Relaxed structures: AlF3

In AlF3, a fraction x of the Al atoms was replaced by Ga. Every composition used one cell of 16 atoms with 4 of these sites, and the atoms and the lattice relaxed.

AlGaF6 (P4/mmm), relaxed in PBEsol (GPAW):
{"group": "P4/mmm", "cell": {"a": 5.264, "c": 3.741}, "sites": [["Al", "1a", 0, 0, 0], ["F", "1b", 0, 0, 0.5], ["F", "1d", 0.5, 0.5, 0.5], ["F", "4j", 0.243, 0.243, 0], ["Ga", "1c", 0.5, 0.5, 0]]}

GaF3 (Pm-3m), relaxed in PBEsol (GPAW):
{"group": "Pm-3m", "cell": {"a": 3.821}, "sites": [["F", "3d", 0, 0, 0.5], ["Ga", "1a", 0, 0, 0]]}
